Relaxed structures: Sn2Mo2S7Te

In Sn2Mo2S7Te, one S atom in 28 (site 4 of 5) was replaced by N or Se. All runs used one cell of 48 atoms, in which the atoms and the lattice relaxed.

Sn2Mo2S7Te (Cm), relaxed in HSE03:
{"group": "Cm", "cell": {"a": 12.879, "b": 6.933, "c": 7.567, "beta": 123.66}, "sites": [["Mo", "4b", 0.1127, 0.2001, 0.6323], ["S", "2a", 0.1088, 0.5, 0.8296], ["S", "2a", 0.1254, 0, 0.3958], ["S", "2a", 0.1405, 0, 0.9025], ["S", "4b", 0.3381, 0.2533, 0.838], ["S", "4b", 0.4, 0.2612, 0.3888], ["Sn", "2a", 0.3765, 0, 0.6194], ["Sn", "2a", 0.3937, 0, 0.1218], ["Te", "2a", 0.1532, 0.5, 0.4127]]}

N substituting for S (site 4 of 5) in Sn2Mo2S7Te (Cm), 1 in 28, relaxed in r2SCAN:
48
Lattice="-4.2512 6.9706 6.1967 4.2512 6.9706 -6.1967 -8.6675 6.9706 -6.2995" pbc="T T T"
S -4.494 13.941 -9.952
Mo -5.632 12.49 -8.397
Mo -5.632 15.393 -8.397
S -3.615 8.736 -7.253
S -6.535 10.499 -7.315
S -6.535 17.384 -7.315
S -3.486 12.119 -7.236
N -5.828 13.941 -7.158
S -0.001 10.431 -6.855
Sn -4.161 13.941 -5.577
Sn -4.164 6.971 -5.48
S -5.209 12.13 -3.879
S -8.702 13.941 -3.873
S -5.209 15.752 -3.879
S -5.216 5.157 -3.846
S -5.216 8.784 -3.846
Te -8.427 10.446 -3.787
S -2.284 10.441 -3.843
Te -1.989 13.941 -3.76
Te -8.427 17.437 -3.787
S 1.296 5.358 -3.713
Te -1.972 6.971 -3.712
S 1.296 8.583 -3.713
Sn -0.026 3.523 -2.358
Sn -6.456 6.971 -2.417
Sn -0.026 10.418 -2.358
Mo -3.455 11.866 -2.372
Mo -9.882 12.558 -2.399
Sn -6.442 13.941 -2.401
Mo -9.882 15.324 -2.399
Mo -3.455 16.017 -2.372
Mo -3.439 4.883 -2.335
Mo -3.439 9.059 -2.335
S -4.345 6.971 -1.094
S -7.866 12.176 -1.057
S -4.325 13.941 -1.09
S -1.41 1.711 -1.028
S -1.437 5.232 -0.95
S -1.437 8.709 -0.95
S -7.737 8.793 -1.039
S -1.41 12.231 -1.028
S -4.252 10.481 -0.658
S -10.748 13.941 -0.713
Sn -1.966 3.407 0.789
Sn -1.966 10.534 0.789
S -2.969 5.284 2.405
S -2.969 8.658 2.405
S -6.535 10.471 2.354

N substituting for S (site 4 of 5) in Sn2Mo2S7Te (Cm), 1 in 28, relaxed in PBEsol:
48
Lattice="-4.173 6.7867 6.1441 4.173 6.7867 -6.1441 -8.6885 6.7867 -6.3699" pbc="T T T"
S -4.618 13.573 -10.005
Mo -5.682 12.144 -8.386
Mo -5.682 15.003 -8.386
S -6.673 10.208 -7.368
S -6.673 16.939 -7.368
S -3.687 8.551 -7.319
S -3.563 11.754 -7.319
N -5.846 13.573 -7.117
S -0.038 10.155 -6.744
Sn -4.154 13.573 -5.591
Sn -4.108 6.787 -5.496
S -5.168 4.969 -3.909
S -5.168 8.604 -3.909
S -2.361 10.168 -3.861
S -5.182 11.762 -3.932
S -8.753 13.573 -3.941
S -5.182 15.385 -3.932
Te -8.381 10.164 -3.814
Te -8.381 16.982 -3.814
S 1.298 5.258 -3.71
Te -1.944 6.787 -3.673
S 1.298 8.315 -3.71
Te -1.978 13.573 -3.74
Sn -6.471 6.787 -2.627
Sn -6.472 13.573 -2.605
Sn -0.077 3.416 -2.51
Sn -0.077 10.157 -2.51
Mo -9.883 12.192 -2.404
Mo -9.883 14.954 -2.404
Mo -3.45 4.782 -2.281
Mo -3.45 8.792 -2.281
Mo -3.472 11.585 -2.316
Mo -3.472 15.562 -2.316
S -7.736 8.606 -1.175
S -7.86 11.809 -1.175
S -1.438 1.616 -1.093
S -4.438 6.787 -1.132
S -1.438 11.958 -1.093
S -4.433 13.573 -1.117
S -1.45 5.131 -1.016
S -1.45 8.442 -1.016
S -10.682 13.573 -0.714
S -4.211 10.205 -0.6
Sn -1.874 3.315 0.78
Sn -1.874 10.258 0.78
S -6.534 10.192 2.283
S -2.885 5.197 2.354
S -2.885 8.376 2.354

N substituting for S (site 4 of 5) in Sn2Mo2S7Te (Cm), 1 in 28, relaxed in HSE06:
48
Lattice="-4.2371 6.869 6.201 4.2371 6.869 -6.201 -8.6735 6.869 -6.3277" pbc="T T T"
S -4.491 13.738 -10.008
Mo -5.63 12.342 -8.45
Mo -5.63 15.134 -8.45
S -6.605 10.356 -7.362
S -6.605 17.12 -7.362
S -3.653 8.594 -7.3
S -3.509 11.945 -7.308
N -5.749 13.738 -7.141
S -0.022 10.283 -6.805
Sn -4.119 13.738 -5.606
Sn -4.081 6.869 -5.475
S -5.18 5.077 -3.89
S -5.18 8.661 -3.89
S -5.167 11.942 -3.933
S -8.75 13.738 -3.862
S -5.167 15.534 -3.933
S 1.316 5.294 -3.778
S 1.316 8.444 -3.778
S -2.327 10.286 -3.815
Te -8.433 10.3 -3.734
Te -2.033 13.738 -3.717
Te -8.433 17.176 -3.734
Te -1.984 6.869 -3.635
Sn -0.014 3.465 -2.47
Sn -6.429 6.869 -2.507
Sn -0.014 10.273 -2.47
Sn -6.44 13.738 -2.545
Mo -9.909 12.373 -2.354
Mo -9.909 15.103 -2.354
Mo -3.458 4.803 -2.273
Mo -3.458 8.935 -2.273
Mo -3.475 11.683 -2.311
Mo -3.475 15.794 -2.311
S -1.444 1.693 -1.066
S -4.405 6.869 -1.077
S -7.747 8.662 -1.107
S -7.89 12.013 -1.099
S -1.444 12.045 -1.066
S -4.407 13.738 -1.101
S -1.459 5.143 -0.99
S -1.459 8.596 -0.99
S -10.733 13.738 -0.674
S -4.259 10.324 -0.604
Sn -1.891 3.362 0.808
Sn -1.891 10.376 0.808
S -2.935 5.228 2.373
S -2.935 8.51 2.373
S -6.564 10.321 2.385

Se substituting for S (site 4 of 5) in Sn2Mo2S7Te (Cm), 1 in 28, relaxed in r2SCAN:
48
Lattice="-4.2371 7.0178 6.2799 4.2371 7.0178 -6.2799 -8.6065 7.0178 -6.3636" pbc="T T T"
S -4.375 14.036 -10.165
Mo -5.579 12.623 -8.735
Mo -5.579 15.448 -8.735
S -6.422 10.52 -7.426
S -6.422 17.551 -7.426
S -3.552 8.797 -7.314
S -3.554 12.262 -7.33
S 0.012 10.532 -6.968
Se -6.575 14.036 -6.947
Sn -4.134 7.018 -5.572
Sn -4.149 14.036 -5.581
S -5.156 5.212 -3.854
S -5.156 8.824 -3.854
S -8.62 14.036 -3.864
S 1.274 5.318 -3.841
Te -1.955 7.018 -3.788
S 1.274 8.717 -3.841
Te -8.373 10.535 -3.836
S -2.214 10.528 -3.838
S -5.165 12.218 -3.827
Te -1.971 14.036 -3.788
S -5.165 15.853 -3.827
Te -8.373 17.536 -3.836
Mo -3.398 4.915 -2.383
Mo -3.398 9.121 -2.383
Mo -3.403 11.931 -2.382
Mo -9.83 12.628 -2.432
Mo -9.83 15.443 -2.432
Mo -3.403 16.141 -2.382
Sn 0.032 3.505 -2.314
Sn -6.389 7.018 -2.341
Sn 0.032 10.531 -2.314
Sn -6.388 14.036 -2.32
S -4.243 7.018 -1.088
S -7.791 8.792 -1.05
S -4.239 14.036 -1.074
S -1.358 1.729 -1.002
S -1.365 5.289 -1.007
S -1.365 8.747 -1.007
S -7.789 12.257 -1.034
S -1.358 12.307 -1.002
S -4.225 10.522 -0.688
S -10.65 14.036 -0.737
Sn -1.94 3.508 0.739
Sn -1.94 10.528 0.739
S -6.451 10.526 2.442
S -2.968 5.328 2.458
S -2.968 8.708 2.458

Se substituting for S (site 4 of 5) in Sn2Mo2S7Te (Cm), 1 in 28, relaxed in PBEsol:
48
Lattice="-4.1276 6.775 6.1881 4.1276 6.775 -6.1881 -8.7075 6.775 -6.4888" pbc="T T T"
S -4.629 13.55 -10.215
Mo -5.744 12.149 -8.663
Mo -5.744 14.951 -8.663
S -6.746 10.155 -7.503
S -6.746 16.945 -7.503
S -3.71 8.544 -7.436
S -3.724 11.788 -7.446
Se -6.653 13.55 -6.863
S -0.052 10.168 -6.789
Sn -4.098 6.775 -5.595
Sn -4.115 13.55 -5.592
S -5.126 4.96 -3.968
S -5.126 8.59 -3.968
S -5.13 11.724 -3.953
S -8.775 13.55 -4.017
S -5.13 15.376 -3.953
Te -8.367 10.171 -3.902
S -2.352 10.161 -3.876
Te -8.367 16.93 -3.902
S 1.298 5.202 -3.841
Te -1.947 6.775 -3.755
S 1.298 8.348 -3.841
Te -1.957 13.55 -3.75
Sn -6.472 6.775 -2.7
Sn -6.468 13.55 -2.695
Sn -0.051 3.388 -2.566
Sn -0.051 10.162 -2.566
Mo -9.871 12.148 -2.452
Mo -9.871 14.952 -2.452
Mo -3.448 4.788 -2.308
Mo -3.448 8.762 -2.308
Mo -3.448 11.558 -2.305
Mo -3.448 15.542 -2.305
S -7.852 8.537 -1.258
S -4.449 6.775 -1.158
S -7.837 11.781 -1.248
S -4.446 13.55 -1.154
S -1.413 1.624 -1.106
S -1.412 5.158 -1.111
S -1.412 8.392 -1.111
S -1.413 11.926 -1.106
S -10.595 13.55 -0.748
S -4.18 10.157 -0.601
Sn -1.801 3.396 0.735
Sn -1.801 10.154 0.735
S -6.48 10.164 2.312
S -2.835 5.207 2.368
S -2.835 8.343 2.368

Se substituting for S (site 4 of 5) in Sn2Mo2S7Te (Cm), 1 in 28, relaxed in HSE03:
48
Lattice="-4.275 6.9793 6.3417 4.275 6.9793 -6.3417 -8.5712 6.9793 -6.3505" pbc="T T T"
S -4.326 13.959 -10.173
Mo -5.533 12.553 -8.763
Mo -5.533 15.364 -8.763
S -6.349 10.463 -7.452
S -6.349 17.454 -7.452
S -3.512 12.194 -7.365
S -3.512 8.749 -7.34
S 0.069 10.475 -7.037
Se -6.526 13.959 -6.983
Sn -4.089 6.979 -5.601
Sn -4.108 13.959 -5.618
S 1.309 5.284 -3.867
S 1.309 8.675 -3.867
S -5.132 5.193 -3.834
Te -1.963 6.979 -3.757
S -5.132 8.766 -3.834
Te -8.381 10.478 -3.77
S -2.211 10.471 -3.826
S -5.152 12.159 -3.793
S -8.603 13.959 -3.809
Te -1.986 13.959 -3.758
S -5.152 15.758 -3.793
Te -8.381 17.439 -3.77
Mo -3.391 4.888 -2.388
Mo -3.391 9.071 -2.388
Mo -3.399 11.864 -2.387
Mo -9.829 12.557 -2.411
Mo -9.829 15.36 -2.411
Mo -3.399 16.053 -2.387
Sn 0.045 3.489 -2.304
Sn -6.374 6.979 -2.297
Sn 0.045 10.469 -2.304
Sn -6.374 13.959 -2.255
S -4.214 6.979 -1.086
S -4.205 13.959 -1.066
S -1.356 1.716 -1.011
S -1.366 5.261 -1.01
S -7.787 8.744 -1.024
S -1.366 8.697 -1.01
S -7.787 12.189 -0.998
S -1.356 12.243 -1.011
S -4.206 10.463 -0.695
S -10.633 13.959 -0.717
Sn -1.926 3.479 0.731
Sn -1.926 10.48 0.731
S -2.978 5.294 2.498
S -2.978 8.664 2.498
S -6.486 10.467 2.516

Se substituting for S (site 4 of 5) in Sn2Mo2S7Te (Cm), 1 in 28, relaxed in HSE06:
48
Lattice="-4.271 6.9665 6.323 4.271 6.9665 -6.323 -8.5766 6.9665 -6.3407" pbc="T T T"
S -4.334 13.933 -10.155
Mo -5.542 12.532 -8.739
Mo -5.542 15.334 -8.739
S -6.369 10.445 -7.437
S -3.517 12.173 -7.353
S -6.369 17.421 -7.437
S -3.52 8.731 -7.323
S 0.069 10.456 -7.003
Se -6.527 13.933 -6.955
Sn -4.082 6.967 -5.584
Sn -4.103 13.933 -5.605
S 1.316 5.283 -3.87
S 1.316 8.65 -3.87
S -5.13 5.179 -3.838
S -5.13 8.754 -3.838
Te -8.384 10.46 -3.759
S -2.221 10.45 -3.821
S -5.149 12.131 -3.794
S -8.612 13.933 -3.808
S -5.149 15.736 -3.794
Te -8.384 17.406 -3.759
Te -1.966 6.967 -3.742
Te -1.991 13.933 -3.744
Mo -3.395 4.878 -2.374
Mo -3.395 9.055 -2.374
Mo -3.404 11.842 -2.376
Mo -9.835 12.534 -2.403
Mo -9.835 15.332 -2.403
Mo -3.404 16.024 -2.376
Sn 0.043 3.483 -2.318
Sn -6.377 6.967 -2.316
Sn 0.043 10.45 -2.318
Sn -6.379 13.933 -2.27
S -4.232 6.967 -1.085
S -4.222 13.933 -1.064
S -1.359 1.714 -1.01
S -1.37 5.25 -1.009
S -7.788 8.726 -1.03
S -1.37 8.683 -1.009
S -7.791 12.168 -1
S -1.359 12.219 -1.01
S -4.202 10.444 -0.68
S -10.63 13.933 -0.707
Sn -1.913 3.472 0.732
Sn -1.913 10.461 0.732
S -2.969 5.291 2.48
S -2.969 8.642 2.48
S -6.492 10.449 2.502
